Relaxed structures from a DFT study of interstitial Ag in Si2ON2 (Cmc21)

They can include metastable forms and reference structures, such as a clean host or a free molecule. Learned potentials proposed many of the starting structures, and made any amorphous part.

A periodic cell (AgN64O32Si64, charge -1), relaxed in r2SCAN:
161
Lattice="-8.8846 0 9.712 8.8846 0 9.712 -8.8846 11.0019 0" pbc="T T T"
N -6.383 7.564 0.755
Si -2.862 1.948 2.438
Si -6.013 7.421 2.428
Si -7.306 10.172 2.425
O -8.885 9.857 2.646
O -4.446 7.106 2.663
N -1.95 0.678 3.178
N 1.95 0.679 3.178
N -2.509 3.442 3.2
N -6.943 6.185 3.187
N -6.393 8.93 3.185
Si -1.526 6.324 4.829
Si -1.575 0.838 4.851
Si 1.575 0.838 4.851
Si -6.015 3.582 4.862
Si -2.868 3.596 4.86
Si -7.312 6.329 4.861
Si -11.756 9.08 4.856
Si -6.013 9.081 4.856
O 0 1.147 5.094
O -4.448 3.899 5.127
O -8.885 6.657 5.103
O -4.442 9.407 5.097
N -6.39 2.069 5.612
N -2.495 2.074 5.614
N 2.494 2.075 5.615
N -6.948 4.819 5.618
N -1.964 4.84 5.628
N -6.388 7.572 5.612
N -2.509 7.557 5.595
N -10.83 10.325 5.604
N -6.939 10.326 5.605
Si -6.002 1.934 7.282
Si -2.858 1.931 7.284
Si 2.857 1.931 7.284
Si -7.313 4.679 7.296
Si -1.573 4.684 7.28
Si 1.572 4.685 7.281
Si -11.75 7.425 7.287
Si -6.02 7.425 7.287
Si -2.871 7.413 7.263
Si -10.458 10.178 7.277
Si -7.312 10.179 7.277
Si -1.579 10.161 7.266
O -4.432 1.609 7.53
O 4.431 1.609 7.53
O -8.885 4.339 7.537
O 0 4.367 7.536
O -4.446 7.1 7.527
O -8.885 9.85 7.518
N -6.908 0.667 8.019
N -1.939 0.683 8.037
N 1.938 0.684 8.037
N -6.382 3.437 8.048
N -2.482 3.432 8.043
N 2.482 3.433 8.043
N -10.818 6.193 8.041
N -6.953 6.193 8.041
N -1.95 6.186 8.046
N 1.949 6.186 8.047
N -11.382 8.941 8.032
N -6.387 8.941 8.032
N -2.497 8.923 8.03
Si -7.263 0.787 9.683
Si -1.57 0.83 9.71
Si 1.57 0.83 9.71
Si 7.262 0.787 9.683
Si -11.766 3.614 9.73
Si -6.004 3.615 9.73
Si -2.851 3.574 9.712
Si 2.85 3.575 9.712
Si -10.471 6.323 9.734
Si -7.299 6.323 9.734
Si -1.572 6.328 9.713
Si 1.571 6.328 9.713
Si -14.887 9.061 9.7
Si -11.746 9.084 9.709
Si -6.023 9.085 9.709
Si -2.883 9.06 9.7
O -8.885 1.037 9.861
O -13.322 9.409 9.942
O -4.447 9.409 9.942
O 0 1.159 9.953
O -4.42 3.879 9.953
O 4.42 3.879 9.954
O -8.885 6.617 9.97
O 0 6.663 9.959
N -6.39 2.063 10.453
N -2.486 2.068 10.471
N 2.486 2.069 10.471
N 6.389 2.063 10.453
N -1.932 4.817 10.473
N 1.931 4.817 10.473
N -10.92 4.874 10.505
N -6.85 4.875 10.505
N -11.377 7.591 10.464
N -6.393 7.592 10.464
N -2.503 7.564 10.467
N -15.803 10.303 10.465
N -10.826 10.327 10.464
N -6.944 10.328 10.464
N -1.967 10.303 10.464
Ag -8.884 2.995 11.008
Si -2.874 1.924 12.14
Si 2.874 1.925 12.14
Si -1.572 4.673 12.147
Si 1.571 4.674 12.147
Si -11.745 7.399 12.137
Si -6.026 7.399 12.137
Si -2.873 7.421 12.14
Si -10.461 10.17 12.14
Si -7.309 10.171 12.14
Si -1.58 10.172 12.137
Si -6.024 1.949 12.15
Si -10.246 4.601 12.214
Si -7.524 4.601 12.214
O -4.448 1.599 12.369
O 4.447 1.6 12.37
O -0.001 4.347 12.4
O -4.44 7.105 12.375
O -8.885 9.857 12.382
N -1.948 0.683 12.894
N 1.947 0.684 12.893
N -6.376 3.443 12.912
N -2.502 3.433 12.9
N 2.501 3.434 12.899
N -10.821 6.184 12.881
N -6.949 6.184 12.881
N -1.942 6.184 12.899
N -11.391 8.933 12.883
N -6.378 8.934 12.883
N -2.493 8.929 12.897
O -8.885 4.708 13.258
Si -7.359 6.325 14.541
Si -1.575 0.824 14.565
Si 1.574 0.824 14.565
Si -6.017 3.596 14.571
Si -2.871 3.581 14.574
Si -1.573 6.329 14.574
Si -11.755 9.062 14.556
Si -6.014 9.063 14.556
O 0 1.148 14.812
O -4.437 3.899 14.838
O -4.442 9.407 14.809
O -8.885 6.776 14.928
N -2.496 2.068 15.324
N -6.921 4.84 15.34
N -1.938 4.819 15.33
N -6.376 7.558 15.307
N -2.498 7.572 15.324
N -10.83 10.312 15.309
N -6.94 10.312 15.309
Si -2.884 1.934 16.994
Si -1.574 4.679 17.008
Si -6.014 7.413 16.976
Si -7.307 10.162 16.978
O -4.439 7.1 17.239
O -8.885 9.866 17.233
N -1.977 0.666 17.731
N -6.388 8.924 17.742
N -2.504 3.437 17.76

A periodic cell (AgN64O32Si64, charge -3), relaxed in r2SCAN:
161
Lattice="-8.8846 0 9.712 8.8846 0 9.712 -8.8846 11.0019 0" pbc="T T T"
N -6.386 7.59 0.765
Si -2.873 1.969 2.421
Si -6 7.45 2.435
Si -10.438 10.224 2.427
Si -7.34 10.219 2.424
O -4.431 7.111 2.682
O -8.887 9.858 2.799
N -2.092 0.648 3.239
N 2.066 0.653 3.227
N -2.437 3.454 3.178
N -6.933 6.207 3.196
N -6.393 8.955 3.177
Si -2.828 3.608 4.832
Si -1.515 6.321 4.835
Si -1.598 0.833 4.857
Si 1.586 0.833 4.855
Si -6.002 3.581 4.867
Si -7.305 6.339 4.87
Si -11.757 9.1 4.854
Si -6.014 9.1 4.85
O -0.005 1.099 5.043
O -4.425 3.881 5.072
O -8.886 6.643 5.106
O -4.439 9.411 5.097
N -6.374 2.072 5.622
N -2.437 2.112 5.633
N 2.438 2.106 5.627
N -6.922 4.83 5.622
N -6.391 7.591 5.618
N -2.503 7.563 5.598
N -10.846 10.334 5.64
N -6.931 10.332 5.633
N -2.008 4.872 5.654
Si -5.968 1.921 7.303
Si -2.812 1.964 7.291
Si 2.82 1.959 7.287
Si -7.304 4.676 7.301
Si -1.577 4.709 7.288
Si 1.574 4.704 7.284
Si -11.755 7.437 7.299
Si -6.016 7.436 7.294
Si -2.858 7.432 7.272
Si -10.462 10.184 7.303
Si -7.311 10.183 7.298
Si -1.591 10.217 7.309
O -4.379 1.67 7.503
O 4.386 1.658 7.504
O -8.887 4.369 7.503
O -0.001 4.391 7.516
O -4.439 7.12 7.524
O -8.886 9.843 7.536
N -6.369 3.438 8.043
N -10.83 6.2 8.046
N -6.941 6.197 8.04
N -2.468 8.921 8.042
N -6.731 0.615 8.063
N 6.769 0.633 8.091
N -1.916 0.701 8.057
N 1.915 0.7 8.052
N 2.45 3.449 8.066
N -2.448 3.452 8.073
N -1.952 6.2 8.065
N 1.948 6.196 8.061
N -11.398 8.953 8.057
N -6.376 8.951 8.051
O -8.861 1.296 9.032
Si -1.574 0.841 9.734
Si 1.575 0.84 9.729
Si -7.396 0.899 9.698
Si -11.769 3.624 9.745
Si -6.015 3.622 9.739
Si -2.86 3.604 9.729
Si 2.856 3.608 9.724
Si -10.46 6.31 9.741
Si -7.313 6.311 9.735
Si -1.579 6.357 9.729
Si 1.569 6.354 9.724
Si -14.937 9.112 9.707
Si -11.779 9.085 9.732
Si -5.993 9.085 9.726
Si -2.834 9.12 9.711
Si 7.449 0.923 9.762
O -4.422 3.951 9.95
O 4.411 3.98 9.949
O -8.885 6.699 9.929
O 0.001 1.149 9.997
O -0.004 6.688 9.967
O -13.355 9.431 9.957
O -4.42 9.431 9.953
N -6.291 2.059 10.429
N 6.249 2.06 10.425
N -15.912 10.333 10.448
N -2.485 2.093 10.486
N 2.486 2.094 10.479
N -10.831 4.835 10.491
N -6.941 4.835 10.485
N -1.93 4.842 10.491
N 1.914 4.839 10.484
N -11.392 7.583 10.469
N -6.38 7.581 10.463
N -2.507 7.592 10.479
N -10.852 10.337 10.48
N -6.923 10.335 10.474
N -1.861 10.331 10.456
Ag -8.897 2.232 11.588
Si -6.02 1.967 12.133
Si -6.053 7.389 12.145
Si -2.889 7.452 12.15
Si -7.305 10.18 12.146
Si -2.864 1.947 12.159
Si 2.86 1.949 12.153
Si -10.081 4.603 12.216
Si -7.697 4.607 12.214
Si -1.579 4.702 12.165
Si 1.567 4.702 12.159
Si -11.72 7.39 12.152
Si -10.469 10.181 12.153
O -4.434 1.667 12.405
O 4.425 1.675 12.418
O -0.006 4.39 12.418
O -4.459 7.108 12.394
O -8.886 9.869 12.368
N -1.943 0.696 12.909
N 1.937 0.696 12.899
N -2.477 3.447 12.918
N -6.456 3.452 12.886
N 2.469 3.45 12.911
N -10.75 6.196 12.874
N -7.024 6.195 12.869
N -1.96 6.207 12.912
N -11.387 8.938 12.896
N -6.385 8.937 12.887
N -2.493 8.953 12.895
O -8.887 4.572 13.52
Si -6.061 3.604 14.541
Si -7.376 6.317 14.542
Si -1.58 0.837 14.592
Si 1.578 0.834 14.582
Si -2.886 3.579 14.589
Si -1.584 6.34 14.586
Si -11.745 9.073 14.573
Si -6.024 9.067 14.563
O 0.001 1.166 14.818
O -4.465 3.877 14.783
O -4.449 9.406 14.81
O -8.886 6.784 14.97
N -2.507 2.075 15.349
N -1.97 4.833 15.339
N -6.384 7.558 15.304
N -2.493 7.593 15.336
N -10.831 10.325 15.328
N -6.941 10.319 15.312
N -6.883 4.867 15.361
Si -2.904 1.917 17.038
Si -1.587 4.678 17.019
Si -6.026 7.424 16.978
Si -7.288 10.202 17.002
O -4.446 7.115 17.235
O -8.88 9.931 17.216
N -6.414 8.914 17.749
N -2.524 3.447 17.762

A periodic cell (AgN64O32Si64, charge -2, atomic moments summing to 0.5 μB), relaxed in r2SCAN:
161
Lattice="-8.8846 0 9.712 8.8846 0 9.712 -8.8846 11.0019 0" pbc="T T T"
N -6.377 7.562 0.763
Si -2.842 1.987 2.441
Si -5.996 7.418 2.435
Si -7.298 10.176 2.426
O -8.885 9.87 2.642
O -4.43 7.096 2.675
N -1.965 0.678 3.184
N 1.965 0.678 3.185
N -2.475 3.483 3.185
N -6.935 6.183 3.19
N -6.389 8.927 3.187
Si -2.851 3.609 4.838
Si -1.494 6.302 4.839
Si -1.579 0.838 4.853
Si 1.579 0.837 4.854
Si -6.009 3.577 4.858
Si -7.309 6.323 4.863
Si -11.762 9.078 4.858
Si -6.008 9.078 4.858
O 0 1.119 5.096
O -4.443 3.883 5.108
O -8.884 6.649 5.098
O -4.437 9.4 5.097
N -6.389 2.064 5.608
N -2.48 2.085 5.615
N 2.479 2.086 5.615
N -6.941 4.814 5.615
N -6.387 7.57 5.613
N -2.499 7.552 5.596
N -10.841 10.325 5.609
N -6.928 10.324 5.609
N -2.007 4.857 5.66
Si -5.997 1.93 7.279
Si -2.853 1.936 7.28
Si 2.852 1.937 7.28
Si -7.308 4.672 7.296
Si -1.579 4.685 7.29
Si 1.577 4.685 7.29
Si -11.753 7.418 7.289
Si -6.017 7.417 7.289
Si -2.864 7.41 7.26
Si -10.46 10.176 7.279
Si -7.309 10.176 7.279
Si -1.581 10.158 7.262
O -4.425 1.605 7.518
O 4.424 1.605 7.518
O -8.885 4.343 7.517
O -0.001 4.366 7.535
O -4.441 7.104 7.525
O -8.885 9.851 7.513
N -6.891 0.656 8.013
N -1.938 0.683 8.038
N 1.938 0.683 8.039
N -6.385 3.426 8.043
N -10.835 6.181 8.036
N -6.935 6.18 8.037
N -11.379 8.934 8.036
N -6.39 8.934 8.036
N -2.494 8.92 8.033
N -2.488 3.432 8.054
N 2.487 3.433 8.054
N -1.946 6.188 8.06
N 1.946 6.188 8.06
Si -7.261 0.786 9.675
Si -1.573 0.831 9.713
Si 1.574 0.831 9.713
Si 7.261 0.786 9.674
Si -11.722 3.616 9.74
Si -6.047 3.617 9.74
Si -2.881 3.576 9.717
Si 2.881 3.576 9.717
Si -10.448 6.307 9.73
Si -7.321 6.307 9.73
Si -1.575 6.325 9.724
Si 1.575 6.325 9.724
Si -14.884 9.058 9.702
Si -11.74 9.064 9.715
Si -6.029 9.064 9.715
Si -2.885 9.058 9.702
O -8.885 0.993 9.793
O -8.885 6.732 9.864
O -13.317 9.397 9.941
O -4.452 9.397 9.941
O 0 1.159 9.959
O -4.45 3.888 9.959
O 4.45 3.888 9.959
O 0 6.646 9.981
N -6.382 2.05 10.447
N 6.382 2.05 10.446
N -2.501 2.066 10.472
N 2.501 2.066 10.472
N -10.816 4.836 10.484
N -6.954 4.836 10.485
N -1.949 4.814 10.477
N 1.948 4.814 10.478
N -11.381 7.567 10.466
N -6.389 7.567 10.466
N -2.507 7.562 10.475
N -15.795 10.302 10.466
N -10.824 10.321 10.461
N -6.945 10.321 10.461
N -1.974 10.302 10.466
Ag -8.885 2.627 11.452
Si -2.887 1.925 12.142
Si 2.887 1.925 12.142
Si -1.576 4.674 12.148
Si 1.576 4.674 12.148
Si -11.72 7.383 12.147
Si -6.05 7.383 12.147
Si -2.889 7.418 12.147
Si -10.464 10.169 12.138
Si -7.305 10.169 12.138
Si -1.587 10.176 12.137
Si -6.043 1.987 12.153
Si -10.064 4.646 12.228
Si -7.706 4.646 12.229
O -4.461 1.63 12.381
O 4.461 1.629 12.38
O 0 4.357 12.391
O -4.455 7.096 12.387
O -8.885 9.869 12.383
N -1.958 0.681 12.89
N 1.958 0.681 12.89
N -2.494 3.43 12.899
N 2.495 3.43 12.898
N -6.411 3.483 12.898
N -10.767 6.203 12.892
N -7.003 6.203 12.893
N -1.95 6.183 12.901
N -11.391 8.934 12.88
N -6.378 8.934 12.88
N -2.496 8.927 12.899
O -8.887 4.629 13.57
Si -1.578 0.821 14.561
Si 1.578 0.821 14.561
Si -6.035 3.609 14.551
Si -2.876 3.577 14.57
Si -7.389 6.303 14.552
Si -1.576 6.323 14.575
Si -11.748 9.05 14.555
Si -6.021 9.05 14.555
O 0 1.145 14.798
O -4.442 3.883 14.82
O -4.448 9.401 14.809
O -8.884 6.804 15.007
N -2.497 2.064 15.32
N -1.945 4.814 15.326
N -6.385 7.553 15.308
N -2.498 7.569 15.324
N -10.827 10.308 15.304
N -6.942 10.308 15.304
N -6.878 4.856 15.372
Si -2.889 1.93 16.991
Si -1.577 4.672 17.007
Si -6.021 7.41 16.973
Si -7.304 10.158 16.975
O -4.444 7.104 17.237
O -8.885 9.867 17.225
N -1.993 0.657 17.724
N -6.391 8.92 17.745
N -2.501 3.426 17.755

A periodic cell (AgN64O32Si64, atomic moments summing to 0.6 μB), relaxed in r2SCAN:
161
Lattice="-8.8846 0 9.712 8.8846 0 9.712 -8.8846 11.0019 0" pbc="T T T"
N -6.373 7.561 0.748
Si -2.877 1.915 2.433
Si -6.013 7.421 2.424
Si -7.308 10.167 2.424
Si -1.589 4.69 2.452
O -4.442 7.1 2.672
O -8.885 9.841 2.658
N -1.943 0.678 3.181
N 1.943 0.678 3.181
N -2.484 3.422 3.189
N -6.946 6.185 3.169
N -6.386 8.927 3.184
Si -5.995 3.579 4.844
Si -7.306 6.333 4.843
Si -1.57 0.822 4.853
Si 1.57 0.822 4.853
Si -2.853 3.571 4.862
Si -1.572 6.337 4.869
Si -11.753 9.081 4.854
Si -6.016 9.081 4.855
O 0 1.15 5.098
O -4.423 3.893 5.093
O -8.884 6.639 5.086
O -4.445 9.408 5.104
N -6.383 2.073 5.606
N -2.491 2.062 5.614
N 2.491 2.062 5.613
N -6.884 4.841 5.589
N -1.934 4.818 5.613
N -6.391 7.575 5.61
N -2.504 7.574 5.617
N -10.826 10.319 5.61
N -6.944 10.319 5.611
Si -7.292 4.68 7.245
Si -6.008 1.924 7.278
Si -2.866 1.916 7.285
Si 2.866 1.916 7.285
O -8.885 4.359 7.297
Si -1.571 4.672 7.287
Si 1.571 4.672 7.287
Si -11.746 7.423 7.282
Si -6.023 7.423 7.282
Si -2.879 7.423 7.287
Si -10.455 10.173 7.282
Si -7.315 10.173 7.282
Si -1.573 10.173 7.288
O -4.439 1.584 7.527
O 4.439 1.584 7.527
O 0 4.35 7.538
O -4.452 7.094 7.532
O -8.885 9.846 7.528
N -6.947 0.688 8.04
N -1.939 0.678 8.041
N 1.939 0.678 8.041
N -2.493 3.426 8.037
N 2.493 3.426 8.037
N -6.344 3.456 8.014
N -10.812 6.181 8.039
N -6.957 6.181 8.039
N -1.947 6.182 8.038
N 1.947 6.182 8.038
N -11.373 8.93 8.039
N -6.396 8.93 8.039
N -2.509 8.934 8.038
Si -7.294 0.798 9.72
Si -1.568 0.826 9.714
Si 1.569 0.826 9.714
Si 7.294 0.799 9.72
Ag -8.884 3.396 9.675
Si -5.996 3.573 9.705
Si -2.857 3.572 9.711
Si 2.857 3.572 9.711
Si -10.463 6.332 9.717
Si -7.307 6.331 9.717
Si -1.572 6.329 9.71
Si 1.572 6.329 9.71
Si -14.876 9.069 9.71
Si -11.737 9.08 9.711
Si -6.032 9.08 9.712
Si -2.893 9.069 9.71
O 0 1.16 9.958
O -4.426 3.891 9.957
O 4.427 3.892 9.957
O -8.884 6.63 9.985
O 0 6.661 9.953
O -13.307 9.395 9.952
O -4.462 9.396 9.952
O -8.885 0.918 10.068
N -6.358 2.051 10.464
N -2.496 2.062 10.467
N 2.496 2.063 10.467
N 6.358 2.051 10.464
N -10.905 4.849 10.502
N -6.864 4.849 10.502
N -1.932 4.814 10.46
N 1.931 4.814 10.46
N -11.371 7.577 10.473
N -6.399 7.577 10.473
N -2.512 7.561 10.46
N -15.771 10.306 10.478
N -10.816 10.319 10.469
N -6.953 10.319 10.469
N -1.999 10.307 10.478
Si -6.008 1.915 12.145
Si -2.866 1.922 12.14
Si 2.867 1.922 12.14
Si -1.571 4.672 12.135
Si 1.57 4.672 12.135
Si -11.756 7.43 12.145
Si -6.013 7.431 12.145
Si -2.872 7.422 12.135
Si -10.454 10.175 12.144
Si -7.315 10.175 12.144
Si -1.577 10.167 12.135
Si -7.295 4.69 12.164
O -4.437 1.598 12.399
O 4.437 1.598 12.399
O 0 4.343 12.388
O -8.885 4.409 12.398
O -4.443 7.1 12.384
O -8.885 9.844 12.394
N -1.938 0.684 12.895
N 1.938 0.684 12.896
N -6.399 3.422 12.901
N -2.504 3.435 12.887
N 2.503 3.435 12.887
N -10.837 6.194 12.913
N -6.932 6.194 12.913
N -1.939 6.185 12.881
N -11.386 8.939 12.899
N -6.383 8.94 12.899
N -2.499 8.927 12.896
Si -1.571 0.831 14.569
Si 1.572 0.831 14.569
Si -6.031 3.572 14.574
Si -2.89 3.579 14.556
Si -7.313 6.337 14.582
Si -1.578 6.334 14.555
Si -11.758 9.084 14.573
Si -6.012 9.084 14.573
O 0 1.156 14.817
O -4.461 3.893 14.805
O -8.884 6.665 14.827
O -4.439 9.408 14.816
N -2.502 2.073 15.318
N -6.951 4.818 15.325
N -2.001 4.841 15.301
N -6.38 7.574 15.329
N -2.494 7.575 15.322
N -10.829 10.323 15.327
N -6.941 10.323 15.327
Si -2.877 1.924 16.99
Si -1.593 4.681 16.957
Si -6.006 7.423 16.999
Si -7.312 10.173 17
O -4.433 7.094 17.244
O -8.885 9.845 17.242
N -2.542 3.456 17.726
N -1.938 0.689 17.752
N -6.376 8.934 17.751
Si -2.889 3.573 19.417

A periodic cell (AgN64O32Si64, charge -4, atomic moments summing to 0.4 μB), relaxed in r2SCAN:
161
Lattice="-8.8846 0 9.712 8.8846 0 9.712 -8.8846 11.0019 0" pbc="T T T"
N -6.381 7.584 0.764
Si -2.848 1.99 2.419
Si -5.999 7.453 2.435
Si -10.428 10.224 2.409
Si -7.342 10.224 2.408
O -4.432 7.115 2.681
O -8.885 9.848 2.8
N -2.048 0.664 3.22
N 2.048 0.664 3.22
N -2.445 3.475 3.179
N -6.929 6.204 3.197
N -6.393 8.958 3.176
Si -2.827 3.611 4.826
Si -1.497 6.299 4.828
Si -11.759 9.099 4.848
Si -6.011 9.099 4.847
Si -1.59 0.837 4.853
Si 1.59 0.836 4.853
Si -6 3.571 4.88
Si -7.302 6.335 4.872
O 0.001 1.093 5.066
O -4.427 3.873 5.089
O -8.884 6.642 5.103
O -4.434 9.402 5.097
N -6.378 2.063 5.634
N -2.443 2.106 5.629
N 2.445 2.105 5.629
N -6.921 4.827 5.622
N -6.39 7.59 5.617
N -2.495 7.552 5.597
N -10.85 10.335 5.633
N -6.92 10.333 5.633
N -2.018 4.868 5.667
Si -5.991 1.903 7.328
Si -2.827 1.958 7.287
Si 2.829 1.956 7.287
Si -7.298 4.674 7.306
Si -1.577 4.699 7.292
Si 1.577 4.697 7.291
Si -11.759 7.432 7.295
Si -6.01 7.431 7.294
Si -2.851 7.421 7.266
Si -10.463 10.183 7.297
Si -7.306 10.182 7.296
Si -1.593 10.205 7.309
O -4.391 1.654 7.505
O 4.393 1.653 7.506
O -8.885 4.389 7.497
O 0 4.379 7.525
O -4.434 7.116 7.519
O -8.885 9.851 7.525
N -6.369 3.435 8.043
N -10.845 6.193 8.041
N -6.924 6.192 8.04
N -2.469 8.908 8.039
N -6.761 0.609 8.091
N 6.765 0.611 8.093
N -1.922 0.697 8.055
N 1.923 0.696 8.054
N -2.455 3.442 8.075
N 2.456 3.442 8.075
N -1.948 6.19 8.07
N 1.949 6.189 8.069
N -11.392 8.947 8.053
N -6.378 8.947 8.052
O -8.882 1.482 8.903
Si -1.577 0.837 9.732
Si 1.578 0.836 9.731
Si -7.523 0.926 9.742
Si 7.529 0.928 9.747
Si -11.734 3.613 9.746
Si -6.035 3.612 9.745
Si -2.874 3.598 9.73
Si 2.874 3.598 9.729
Si -10.448 6.31 9.736
Si -7.322 6.309 9.736
Si -1.578 6.347 9.732
Si 1.578 6.346 9.732
Si -14.935 9.115 9.706
Si -11.773 9.075 9.731
Si -5.996 9.074 9.73
Si -2.834 9.117 9.707
O -8.884 6.757 9.851
O -13.348 9.421 9.949
O -4.422 9.421 9.949
O 0.001 1.148 9.99
O -4.434 3.947 9.952
O 4.433 3.948 9.952
O 0 6.665 9.98
N -6.309 2.056 10.431
N 6.31 2.058 10.432
N -15.911 10.322 10.44
N -1.859 10.322 10.441
N -2.489 2.087 10.487
N 2.491 2.086 10.486
N -10.801 4.83 10.474
N -6.97 4.828 10.472
N -1.935 4.832 10.492
N 1.934 4.831 10.491
N -11.389 7.575 10.472
N -6.38 7.574 10.47
N -2.504 7.585 10.477
N -10.846 10.332 10.478
N -6.923 10.33 10.477
Ag -8.883 2.227 11.555
Si -6.035 1.989 12.131
Si -2.886 7.454 12.147
Si -2.875 1.941 12.16
Si 2.876 1.941 12.159
Si -10.013 4.611 12.199
Si -7.757 4.606 12.198
Si -1.578 4.695 12.165
Si 1.577 4.694 12.164
Si -11.715 7.381 12.157
Si -6.055 7.38 12.156
Si -10.469 10.177 12.152
Si -7.3 10.177 12.152
O -4.443 1.664 12.404
O 4.445 1.668 12.405
O -0.001 4.386 12.412
O -4.453 7.114 12.393
O -8.884 9.876 12.371
N -1.948 0.692 12.907
N 1.95 0.691 12.906
N -2.476 3.442 12.921
N 2.476 3.441 12.919
N -6.435 3.475 12.891
N -10.762 6.195 12.885
N -7.008 6.193 12.883
N -1.955 6.205 12.909
N -11.388 8.938 12.893
N -6.381 8.937 12.892
N -2.492 8.958 12.889
O -8.883 4.582 13.601
Si -6.055 3.61 14.538
Si -7.391 6.294 14.538
Si -1.58 0.827 14.591
Si 1.582 0.826 14.589
Si -2.884 3.571 14.593
Si -1.582 6.336 14.584
Si -11.738 9.058 14.573
Si -6.031 9.055 14.572
O 0.001 1.159 14.806
O -4.456 3.873 14.804
O -4.451 9.399 14.809
O -8.885 6.795 15
N -2.504 2.065 15.348
N -1.963 4.828 15.335
N -6.392 7.55 15.308
N -2.493 7.591 15.33
N -10.826 10.314 15.325
N -6.943 10.312 15.323
N -6.867 4.866 15.379
Si -2.892 1.904 17.042
Si -1.587 4.675 17.019
Si -6.034 7.419 16.976
Si -7.29 10.204 17.02
O -4.451 7.116 17.23
O -8.884 9.923 17.231
N -2.515 3.436 17.756
N -6.415 8.906 17.75

A periodic cell (AgN32O16Si32, charge -1), relaxed in r2SCAN:
81
Lattice="8.8846 -5.5009 0 -8.8846 -5.5009 0 0 -5.5009 -9.712" pbc="T T T"
Si -7.29 -10.176 -9.706
Si -1.538 -10.208 -9.702
Si 1.542 -10.209 -9.702
Si 7.294 -10.175 -9.707
Si -2.822 -7.445 -9.706
Si 2.827 -7.445 -9.706
O 0.002 -15.372 -9.466
O -4.492 -12.641 -9.443
O 4.497 -12.641 -9.444
O 0.002 -9.847 -9.295
N -2.482 -14.416 -8.945
N 2.488 -14.418 -8.946
N -6.948 -11.683 -8.945
N 6.952 -11.681 -8.945
N -2.1 -11.638 -8.891
N 2.105 -11.639 -8.89
N -2.458 -8.938 -8.946
N 2.464 -8.939 -8.947
Si -1.598 -11.798 -7.265
Si 1.602 -11.799 -7.265
Si -6.027 -9.071 -7.269
Si -2.865 -9.068 -7.279
Si 2.869 -9.069 -7.28
Si 6.032 -9.07 -7.268
Si -1.573 -6.33 -7.265
Si 1.579 -6.331 -7.265
O 0.002 -12.093 -7.13
O -4.446 -9.375 -7.053
O 4.451 -9.375 -7.053
O 0.003 -6.653 -7.029
N -2.438 -13.08 -6.505
N 2.442 -13.081 -6.506
N -6.925 -10.325 -6.52
N -1.956 -10.303 -6.492
N 1.961 -10.304 -6.493
N 6.931 -10.324 -6.52
N -2.505 -7.562 -6.51
N 2.509 -7.563 -6.509
Si -1.573 -10.136 -4.827
Si 1.578 -10.137 -4.828
Si -6.08 -7.43 -4.838
Si -2.919 -7.399 -4.832
Si 2.923 -7.401 -4.831
Si 6.084 -7.43 -4.837
Si -1.587 -4.719 -4.832
Si 1.594 -4.72 -4.832
O 0.003 -9.809 -4.603
O 4.512 -7.152 -4.638
O -4.508 -7.15 -4.638
O 0.003 -4.466 -4.643
N -1.916 -11.661 -4.085
N 1.92 -11.662 -4.085
N -6.473 -8.91 -4.08
N -2.531 -8.922 -4.085
N 2.537 -8.924 -4.086
N 6.479 -8.91 -4.079
N -2.142 -6.121 -4.045
N 2.146 -6.123 -4.043
O 0.002 -6.848 -3.086
Si -2.945 -9.076 -2.423
Si 2.95 -9.077 -2.423
Si -1.455 -6.411 -2.401
Si 1.459 -6.412 -2.399
Si -7.305 -6.309 -2.41
Si 7.311 -6.308 -2.411
Si -2.791 -3.608 -2.422
Si 2.797 -3.61 -2.423
O -4.368 -3.953 -2.191
O 4.374 -3.958 -2.195
O 0.003 -12.081 -2.132
N -1.991 -10.307 -1.658
N 1.997 -10.309 -1.658
N -6.419 -7.58 -1.665
N -2.618 -7.555 -1.693
N 2.62 -7.558 -1.691
N 6.425 -7.579 -1.666
N -1.834 -4.831 -1.674
N 1.838 -4.83 -1.674
Ag 0.002 -7.333 -0.382
Si -2.921 -7.415 -0.004
Si 2.926 -7.416 -0.004
